Relaxed structures: BaCl2

The crystal structure of BaCl2 was changed from Pnma to fluorite, P-62m or octahedral (1T). The composition was held, and the atoms and the lattice relaxed within each structure's symmetry.

BaCl2 (Pnma), relaxed in PBE+D3(BJ) (VASP):
{"group": "Pnma", "cell": {"a": 7.831, "b": 4.721, "c": 9.412}, "sites": [["Ba", "4c", 0.2478, 0.25, 0.8833], ["Cl", "4c", 0.0279, 0.25, 0.1698], ["Cl", "4c", 0.1431, 0.25, 0.5704]]}

BaCl2 (Fm-3m), relaxed in PBE+D3(BJ) (VASP):
{"group": "Fm-3m", "cell": {"a": 7.288}, "sites": [["Ba", "4a", 0, 0, 0], ["Cl", "8c", 0.25, 0.25, 0.25]]}

BaCl2 (P-62m), relaxed in PBE+D3(BJ) (VASP):
{"group": "P-62m", "cell": {"a": 8.048, "c": 4.62}, "sites": [["Ba", "1b", 0, 0, 0.5], ["Ba", "2c", "1/3", "2/3", 0], ["Cl", "3f", 0, 0.2565, 0], ["Cl", "3g", 0, 0.5892, 0.5]]}

BaCl2 (P-3m1), relaxed in PBE+D3(BJ) (VASP):
{"group": "P-3m1", "cell": {"a": 4.756, "c": 5.369}, "sites": [["Ba", "1a", 0, 0, 0], ["Cl", "2d", "1/3", "2/3", 0.2557]]}
